Relaxed structures: Sc2Ge2Te5

A uniaxial stress strained Sc2Ge2Te5 along [1-100]. Positive strain is tensile. The atoms and the rest of the lattice relaxed, so that the only stress is the imposed one.

Sc2Ge2Te5 (P-3m1), +1% uniaxial strain along [1-100], relaxed in rev-vdW-DF2 (VASP):
{"group": "C2/m", "cell": {"a": 7.293, "b": 4.161, "c": 17.014, "beta": 90.22}, "sites": [["Ge", "4i", 0.1669, 0.5, 0.8987], ["Sc", "4i", 0.0003, 0, 0.3167], ["Te", "2a", 0, 0, 0], ["Te", "4i", 0.1662, 0.5, 0.2055], ["Te", "4i", 0.167, 0.5, 0.5949]]}

Sc2Ge2Te5 (P-3m1), +2% uniaxial strain along [1-100], relaxed in rev-vdW-DF2 (VASP):
{"group": "C2/m", "cell": {"a": 7.366, "b": 4.153, "c": 16.965, "beta": 90.39}, "sites": [["Ge", "4i", 0.1673, 0.5, 0.8988], ["Sc", "4i", 0.0003, 0, 0.3167], ["Te", "2a", 0, 0, 0], ["Te", "4i", 0.1653, 0.5, 0.2054], ["Te", "4i", 0.1678, 0.5, 0.5953]]}

Sc2Ge2Te5 (P-3m1), +3% uniaxial strain along [1-100], relaxed in rev-vdW-DF2 (VASP):
{"group": "C2/m", "cell": {"a": 7.438, "b": 4.147, "c": 16.909, "beta": 90.55}, "sites": [["Ge", "4i", 0.1675, 0.5, 0.8989], ["Sc", "4i", 0.0004, 0, 0.3168], ["Te", "2a", 0, 0, 0], ["Te", "4i", 0.1646, 0.5, 0.2055], ["Te", "4i", 0.1683, 0.5, 0.5955]]}

Sc2Ge2Te5 (P-3m1), +3% uniaxial strain along [1-100], other dimensions held, relaxed in rev-vdW-DF2 (VASP):
{"group": "C2/m", "cell": {"a": 7.438, "b": 4.169, "c": 17.062, "beta": 90.0}, "sites": [["Ge", "4i", 0.1686, 0.5, 0.1006], ["Sc", "4i", 0.0031, 0, 0.3152], ["Te", "2a", 0, 0, 0], ["Te", "4i", 0.1622, 0.5, 0.7957], ["Te", "4i", 0.173, 0.5, 0.4019]]}
